Computed properties of Co2NiFe3 (C2/m)

This crystal was derived from NiFe (P4/mmm) by replacing 66.7% of the Ni by Co in an ordered pattern.

Our DFT code relaxed the cell in PBEsol, with our DFT code's soft PAW datasets, plane waves to 420 eV, Gaussian smearing of 0.1 eV. That geometry also served for LDA (VASP).

Computing times, on virtual CPUs of a shared AMD EPYC server
Method | k-points | One run
PBEsol (our DFT code) | 11×11×8 | 2.5 min on 1 CPU
LDA (VASP) | 11×11×8 | not given
RPA@PBEsol (VASP) | n/a | not given
PBEsol+DMFT (w2dynamics) | 10×10×8 | not given
One run is the wall time to compute the 6-atom cell from scratch, at fixed geometry with those k-points, plus any analysis of its bands, orbitals and charges, which differs between methods. The RPA's time for a cell covers about twenty starts of its program, on the primitive cell and several k-meshes, which count as one run. DMFT's k-points and times are for primitive cells, which can have fewer atoms, and one run covers its bands and all the iterations of its loop.

The density of states is a broadened average over interpolated bands, and can be 20% or more from the value at the Fermi level itself. Bulk Co2NiFe3 was computed with parallel spins. At its relaxed geometry under PBEsol, one antiparallel start ends about 90 meV per magnetic atom higher, and no other order was tried.

Monoclinic, C2/m (No. 12), with a = 7.287 Å, b = 3.740 Å, c = 4.870 Å, β = 98.9°
Fe 2a (0, 0, 0), 4i (0.329, 0, 0.668)
Co 4i (0.339, 0, 0.170)
Ni 2c (0, 0, 1/2)

Property | Method and value
Formation energy (eV/atom) | PBEsol gives 0.018
Spin moment per atom (μB) | PBEsol gives 1.96, LDA gives 1.90
Volume per atom (Å³) | PBEsol gives 10.93
Bulk modulus (GPa) | PBEsol gives 208
Density of states within 0.4 eV of E_F (states/eV per atom) | PBEsol gives 0.97, LDA gives 1.17
Shear modulus (GPa) | PBEsol gives 66
Debye temperature from elasticity (K) | PBEsol gives 415

It has no band gap in PBEsol, and the states at the Fermi level are mainly Fe d and Co d. r2SCAN in our DFT code has no result, as it relaxes the crystal to another structure. The machine-learned potential SevenNet-0 has no result, as it relaxes the crystal to another structure. Dynamical mean-field theory (PBEsol+DMFT in w2dynamics; U = 7.3 eV and J = 0.88 eV on Co d; U = 6.6 eV and J = 0.82 eV on Fe d; U = 8.5 eV and J = 0.93 eV on Ni d) describes the paramagnet at 600 K. Such results depend on U and J. The paramagnet is a bad metal, in which d electrons of Fe scatter too strongly to form quasiparticles, so it has no mass enhancement. It has unscreened d moments of up to 2.1 μB.

At 0 K, PBEsol finds no imaginary vibration at the zone centre. The RPA's numerical error is about 5 meV per atom in a crystal with a clear gap and 15 in one without (40 in a magnetic metal), or at times three times that, so it doesn't resolve smaller differences. Its formation energies count from magnetic elements whose own energies can be 0.1 to 0.2 eV per atom off. In RPA@PBEsol (VASP), at the PBEsol geometry and so with some strain energy, this crystal's formation energy from the elements is −0.037 eV/atom.